La2Pd4GeSb3 (P-4m2)

This crystal was modelled from La2Ni4GeSb3 (P-4m2) by replacing Ni by Pd.

Method
Our DFT code relaxed the cell in r2SCAN, with our DFT code's soft PAW datasets, plane waves to 500 eV, Gaussian smearing of 0.1 eV. A copy was also relaxed with PBEsol (our DFT code), the machine-learned potential SevenNet-0 and mBEEF (VASP).

Computing times, on virtual CPUs of a shared AMD EPYC server
Method | k-points | One run
r2SCAN (our DFT code) | 7×7×3 | 63 s on 1 CPU
r2SCAN (VASP) | 7×7×3 | not given
PBEsol (our DFT code) | 7×7×3 | 42 s on 1 CPU
revTPSS (VASP) | 7×7×3 | not given
mBEEF (VASP) | 7×7×3 | not given
HSE06 (our DFT code) | 7×7×3 | 65 s on 6 CPUs
sX-LDA (VASP) | 8×8×4 | not given
HSE06 (VASP) | 8×8×4 | not given
SevenNet-0 | n/a | under 1 s on 1 CPU
One run is the wall time to compute the 10-atom cell from scratch, at fixed geometry with those k-points, plus any analysis of its bands, orbitals and charges, which differs between methods. sX-LDA (VASP) takes its exact exchange from every second k-point along each axis. HSE06 (VASP) takes its exact exchange from every second k-point along each axis.

mBEEF is a meta-GGA that was fitted to molecules, solids and adsorption together. The density of states is a broadened average over interpolated bands, and can be 20% or more from the value at the Fermi level itself.

Properties
Property | r2SCAN | PBEsol | SevenNet-0 | mBEEF
Formation energy (eV/atom) | −0.952 | −0.914 | −0.901 | −1.065
Volume per atom (Å³) | 22.08 | 21.44 | 22.42 | 21.50
Bulk modulus (GPa) | n/a | n/a | 98 | n/a
Density of states at E_F (states/eV per atom) | 0.37 | 0.38 | n/a | 0.36
Highest phonon at Γ (cm⁻¹) | n/a | 218 | 189 | n/a

It has no band gap in r2SCAN. It has none in HSE06 or sX-LDA either. With 10×10×4 k-points in place of 7×7×3, r2SCAN gives a density of states at E_F of 0.41 states/eV per atom.

Stability
At 0 K, SevenNet-0 finds no imaginary vibration in a supercell of 40 atoms.

Structure
The crystal is tetragonal (P-4m2). Its primitive cell in POSCAR format:
La2Pd4GeSb3
1.0
4.5915 0 0
0 4.5915 0
0 0 10.4716
Pd Ge Sb La
4 1 3 2
Direct
0 0 0
0.5 0.5 0
0 0.5 0.6181
0.5 0 0.3819
0.5 0.5 0.5
0 0 0.5
0 0.5 0.8671
0.5 0 0.1329
0 0.5 0.2515
0.5 0 0.7485